Relaxed structures: GeSiO4

In GeSiO4, every Ge atom was replaced by C, Sn or Hf. Each began in the structure of GeSiO4, and the atoms and the lattice relaxed within its symmetry.

SnSiO4 (F-43m), unstable to distortion according to a learned potential, relaxed in PBE+rVV10L (VASP):
{"group": "F-43m", "cell": {"a": 8.162}, "sites": [["O", "16e", 0.1354, 0.1354, 0.6354], ["Si", "4d", 0.25, 0.25, 0.75], ["Sn", "4b", 0, 0, 0.5]]}

HfSiO4 (F-43m), relaxed in PBE+rVV10L (VASP):
{"group": "F-43m", "cell": {"a": 8.235}, "sites": [["Hf", "4b", 0, 0, 0.5], ["O", "16e", 0.1356, 0.1356, 0.6356], ["Si", "4d", 0.25, 0.25, 0.75]]}

HfSiO4 (F-43m), held on the lattice of GeSiO4, relaxed in PBE (Quantum ESPRESSO):
{"group": "F-43m", "cell": {"a": 7.731}, "sites": [["Hf", "4b", 0, 0, 0.5], ["O", "16e", 0.1357, 0.1357, 0.6357], ["Si", "4d", 0.25, 0.25, 0.75]]}

HfSiO4 (F-43m), held on the lattice of GeSiO4, relaxed in PBE+rVV10L (VASP):
{"group": "F-43m", "cell": {"a": 7.764}, "sites": [["Hf", "4b", 0, 0, 0.5], ["O", "16e", 0.1355, 0.1355, 0.6355], ["Si", "4d", 0.25, 0.25, 0.75]]}
